Trigonal Ru3Rh3Co from first principles

The starting structure is that of Rh (Fm-3m), with 3/7 of the Rh replaced by Ru and 1/7 of the Rh replaced by Co in one ordered arrangement.

The DFT code relaxed the cell in r2SCAN, with the DFT code's soft PAW datasets, plane waves to 500 eV, Gaussian smearing of 0.1 eV. A copy was also relaxed with PBEsol and the machine-learned potential MACE-MPA-0.

Computing times, on virtual CPUs of a shared AMD EPYC server
Method | k-points | One run
r2SCAN | 14×14×14 | 2.1 min on 8 CPUs
PBEsol | 14×14×14 | 3.5 min on 4 CPUs
r2SCAN (second run) | 14×14×14 | 3.1 min on 2 CPUs
MACE-MPA-0 | n/a | under 1 s on 1 CPU
PBEsol+DMFT (w2dynamics) | 14×14×14 | not given
One run is the wall time to compute the 7-atom cell from scratch, at fixed geometry with those k-points, plus any analysis of its bands, orbitals and charges, which differs between methods. DMFT's k-points and times are for primitive cells, which can have fewer atoms, and one run covers its bands and all the iterations of its loop.

r2SCAN tends to overstate a metal's moments. Bulk Ru3Rh3Co was computed with parallel spins. At its relaxed geometry under PBEsol, the lower of two antiparallel starts ends within 15 meV per magnetic atom, so the true order is left open. That test may not hold for r2SCAN, which finds much larger moments.

The crystal is trigonal (R3m). Its primitive cell in POSCAR format:
Ru3Rh3Co
1.0
-2.6681 0 0
1.334 -2.3106 0
1.334 0.7702 15.1545
Co Ru Rh
1 3 3
Direct
0.4287 0.7143 0.143
0.5723 0.2861 0.8584
0.1439 0.572 0.7159
0.7144 0.8572 0.5717
0.0032 0.0016 0.0048
0.2853 0.1427 0.428
0.8522 0.4261 0.2783

At 0 K, PBEsol finds no imaginary vibration at the zone centre. In r2SCAN it is unstable against its elements.

Property | Method and value
Formation energy (eV/atom) | r2SCAN gives 0.061, PBEsol gives 0.068, MACE-MPA-0 gives 0.082
Spin moment per atom (μB) | r2SCAN gives 0.37, PBEsol gives 0.27
Volume per atom (Å³) | r2SCAN gives 13.35, PBEsol gives 13.10, MACE-MPA-0 gives 13.79
Bulk modulus (GPa) | MACE-MPA-0 gives 282

It has no band gap in r2SCAN, and the states at the Fermi level are mainly Ru d and Rh d. Dynamical mean-field theory (PBEsol+DMFT in w2dynamics; U = 7.3 eV and J = 0.88 eV on Co d; U = 4.5 eV and J = 0.67 eV on Rh d; U = 4.7 eV and J = 0.62 eV on Ru d) describes the paramagnet at 600 K. Such results depend on U and J. The paramagnet is a Fermi liquid. It has a mass enhancement of 1.6 and unscreened d moments of up to 1.0 μB.